Computed properties of CrTaAs2Cl2 (P-6m2)

The starting structure is that of NbSe2 (P-6m2), with Se replaced by equal parts of As and Cl and Nb replaced by equal parts of Cr and Ta in one ordered arrangement.

Structure relaxed by rev-vdW-DF2 in the program VASP. Also run on that structure: r2SCAN (GPAW).

Computing times, on virtual CPUs of a shared server
Method | k-points | One run
rev-vdW-DF2 (VASP) | 12×12×1 | not given
r2SCAN (GPAW) | 12×12×1 | 12 min on 6 CPUs
One run is the wall time to compute the 12-atom cell from scratch, at fixed geometry with those k-points, plus any analysis of its bands, orbitals and charges, which differs between methods.

The density of states is a broadened average over interpolated bands, and can be 20% or more from the value at the Fermi level itself. The properties listed below are for a state with no moment on Cr.

The crystal is hexagonal (P-6m2). Its primitive cell in POSCAR format:
CrTaAs2Cl2
1.0
3.0944 0 0
-1.5472 2.6799 0
0 0 27.2425
Cl Cr As Ta
4 2 4 2
Direct
0.6667 0.3333 0.8048
0.6667 0.3333 0.1952
0 0 0.4334
0 0 0.5666
0 0 0.2492
0 0 0.7508
0.3333 0.6667 0.9251
0.6667 0.3333 0.6877
0.6667 0.3333 0.3123
0.3333 0.6667 0.0749
0 0 0
0.3333 0.6667 0.5

Property | Method and value
Formation energy (eV/atom) | rev-vdW-DF2 gives −0.429
Volume per atom (Å³) | rev-vdW-DF2 gives 18.83
Density of states within 0.4 eV of E_F (states/eV per atom) | rev-vdW-DF2 gives 0.38, r2SCAN gives 0.30

It has no band gap in rev-vdW-DF2.